Relaxed structures: MgCd2Zn2S5

In MgCd2Zn2S5, one S atom in 20 (site 2 of 5) was replaced by P, Se or Te. All runs used one cell of 40 atoms, in which the atoms and the lattice relaxed.

MgCd2Zn2S5 (R3m), relaxed in r2SCAN:
{"group": "R3m", "cell": {"a": 3.974, "c": 49.226}, "sites": [["Cd", "3a", 0, 0, 0.5321], ["Cd", "3a", 0, 0, 0.9986], ["Mg", "3a", 0, 0, 0.7354], ["S", "3a", 0, 0, 0.0855], ["S", "3a", 0, 0, 0.219], ["S", "3a", 0, 0, 0.4806], ["S", "3a", 0, 0, 0.6859], ["S", "3a", 0, 0, 0.9472], ["Zn", "3a", 0, 0, 0.1328], ["Zn", "3a", 0, 0, 0.2662]]}

P substituting for S (site 2 of 5) in MgCd2Zn2S5 (R3m), 1 in 20, spin-polarized, relaxed in r2SCAN:
{"group": "R3m", "cell": {"a": 7.943, "c": 49.531}, "sites": [["Cd", "3a", 0, 0, 0.5319], ["Cd", "3a", 0, 0, 0.9986], ["Cd", "9b", 0.0009, 0.5005, 0.5324], ["Cd", "9b", 0.1676, 0.3353, 0.3313], ["Mg", "3a", 0, 0, 0.7354], ["Mg", "9b", 0.1699, 0.3398, 0.0677], ["P", "3a", 0, 0, 0.0866], ["S", "3a", 0, 0, 0.2192], ["S", "3a", 0, 0, 0.4807], ["S", "3a", 0, 0, 0.686], ["S", "3a", 0, 0, 0.9473], ["S", "9b", 0.0009, 0.5004, 0.2193], ["S", "9b", 0.0022, 0.5011, 0.4814], ["S", "9b", 0.1668, 0.3336, 0.2803], ["S", "9b", 0.167, 0.3339, 0.4192], ["S", "9b", 0.1677, 0.3355, 0.0185], ["Zn", "3a", 0, 0, 0.1328], ["Zn", "3a", 0, 0, 0.2661], ["Zn", "9b", 0.1668, 0.3337, 0.5995], ["Zn", "9b", 0.1673, 0.3347, 0.4666]]}

P substituting for S (site 2 of 5) in MgCd2Zn2S5 (R3m), 1 in 20, spin-polarized, relaxed in PBE:
{"group": "R3m", "cell": {"a": 8.021, "c": 49.847}, "sites": [["Cd", "3a", 0, 0, 0.001], ["Cd", "3a", 0, 0, 0.468], ["Cd", "9b", 0.0017, 0.5008, 0.0018], ["Cd", "9b", 0.1671, 0.3342, 0.8009], ["Mg", "3a", 0, 0, 0.2646], ["Mg", "9b", 0.0054, 0.5027, 0.2655], ["P", "3a", 0, 0, 0.9138], ["S", "3a", 0, 0, 0.0525], ["S", "3a", 0, 0, 0.3142], ["S", "3a", 0, 0, 0.5192], ["S", "3a", 0, 0, 0.7809], ["S", "9b", 0.0002, 0.5001, 0.0529], ["S", "9b", 0.0008, 0.5004, 0.9144], ["S", "9b", 0.0022, 0.5011, 0.3148], ["S", "9b", 0.167, 0.3341, 0.1142], ["S", "9b", 0.1677, 0.3354, 0.852], ["Zn", "3a", 0, 0, 0.7339], ["Zn", "3a", 0, 0, 0.8677], ["Zn", "9b", 0.0004, 0.5002, 0.7338], ["Zn", "9b", 0.0014, 0.5007, 0.8668]]}

Se substituting for S (site 2 of 5) in MgCd2Zn2S5 (R3m), 1 in 20, relaxed in r2SCAN:
{"group": "R3m", "cell": {"a": 7.968, "c": 49.346}, "sites": [["Cd", "3a", 0, 0, 0.0012], ["Cd", "3a", 0, 0, 0.4679], ["Cd", "9b", 0.0012, 0.5006, 0.0018], ["Cd", "9b", 0.1672, 0.3344, 0.8009], ["Mg", "3a", 0, 0, 0.2647], ["Mg", "9b", 0.0096, 0.5048, 0.2653], ["S", "3a", 0, 0, 0.0527], ["S", "3a", 0, 0, 0.3142], ["S", "3a", 0, 0, 0.5193], ["S", "3a", 0, 0, 0.781], ["S", "9b", 0.0001, 0.5, 0.0531], ["S", "9b", 0.0007, 0.5004, 0.9144], ["S", "9b", 0.0018, 0.5009, 0.3147], ["S", "9b", 0.167, 0.334, 0.1142], ["S", "9b", 0.1675, 0.3351, 0.8522], ["Se", "3a", 0, 0, 0.9145], ["Zn", "3a", 0, 0, 0.7339], ["Zn", "3a", 0, 0, 0.8654], ["Zn", "9b", 0.0004, 0.5002, 0.7337], ["Zn", "9b", 0.1667, 0.3335, 0.2004]]}

Se substituting for S (site 2 of 5) in MgCd2Zn2S5 (R3m), 1 in 20, relaxed in PBE:
{"group": "R3m", "cell": {"a": 8.046, "c": 49.686}, "sites": [["Cd", "3a", 0, 0, 0.5323], ["Cd", "3a", 0, 0, 0.9991], ["Cd", "9b", 0.001, 0.5005, 0.5326], ["Cd", "9b", 0.1672, 0.3344, 0.3317], ["Mg", "3a", 0, 0, 0.7353], ["Mg", "9b", 0.1717, 0.3434, 0.068], ["S", "3a", 0, 0, 0.2189], ["S", "3a", 0, 0, 0.4807], ["S", "3a", 0, 0, 0.6857], ["S", "3a", 0, 0, 0.9474], ["S", "9b", 0.0006, 0.5003, 0.219], ["S", "9b", 0.0017, 0.5009, 0.4811], ["S", "9b", 0.1667, 0.3334, 0.2804], ["S", "9b", 0.1671, 0.3342, 0.4187], ["S", "9b", 0.1676, 0.3352, 0.0186], ["Se", "3a", 0, 0, 0.0852], ["Zn", "3a", 0, 0, 0.1345], ["Zn", "3a", 0, 0, 0.2661], ["Zn", "9b", 0.0001, 0.5001, 0.1329], ["Zn", "9b", 0.1669, 0.3337, 0.5996]]}

Te substituting for S (site 2 of 5) in MgCd2Zn2S5 (R3m), 1 in 20, relaxed in r2SCAN:
{"group": "R3m", "cell": {"a": 8.003, "c": 49.544}, "sites": [["Cd", "3a", 0, 0, 0.5322], ["Cd", "3a", 0, 0, 0.9992], ["Cd", "9b", 0.0028, 0.5014, 0.5331], ["Cd", "9b", 0.1683, 0.3365, 0.3308], ["Mg", "3a", 0, 0, 0.7352], ["Mg", "9b", 0.1796, 0.3591, 0.0667], ["S", "3a", 0, 0, 0.2189], ["S", "3a", 0, 0, 0.4808], ["S", "3a", 0, 0, 0.6855], ["S", "3a", 0, 0, 0.9475], ["S", "9b", 0.0018, 0.5009, 0.2194], ["S", "9b", 0.0046, 0.5023, 0.482], ["S", "9b", 0.1668, 0.3335, 0.2799], ["S", "9b", 0.1675, 0.3349, 0.4191], ["S", "9b", 0.1691, 0.3382, 0.0177], ["Te", "3a", 0, 0, 0.0857], ["Zn", "3a", 0, 0, 0.1374], ["Zn", "3a", 0, 0, 0.2659], ["Zn", "9b", 0.0003, 0.5002, 0.1333], ["Zn", "9b", 0.1671, 0.3343, 0.5996]]}

Te substituting for S (site 2 of 5) in MgCd2Zn2S5 (R3m), 1 in 20, relaxed in PBE:
{"group": "R3m", "cell": {"a": 8.081, "c": 49.89}, "sites": [["Cd", "3a", 0, 0, 0.0006], ["Cd", "3a", 0, 0, 0.4676], ["Cd", "9b", 0.0028, 0.5014, 0.0023], ["Cd", "9b", 0.168, 0.336, 0.8001], ["Mg", "3a", 0, 0, 0.2649], ["Mg", "9b", 0.0261, 0.513, 0.2666], ["S", "3a", 0, 0, 0.0524], ["S", "3a", 0, 0, 0.3146], ["S", "3a", 0, 0, 0.5191], ["S", "3a", 0, 0, 0.7812], ["S", "9b", 0.0002, 0.5001, 0.0533], ["S", "9b", 0.0018, 0.5009, 0.9144], ["S", "9b", 0.0047, 0.5024, 0.3157], ["S", "9b", 0.1674, 0.3349, 0.1141], ["S", "9b", 0.1689, 0.3378, 0.8513], ["Te", "3a", 0, 0, 0.9146], ["Zn", "3a", 0, 0, 0.7341], ["Zn", "3a", 0, 0, 0.8627], ["Zn", "9b", 0.0009, 0.5005, 0.7337], ["Zn", "9b", 0.1669, 0.3337, 0.2001]]}
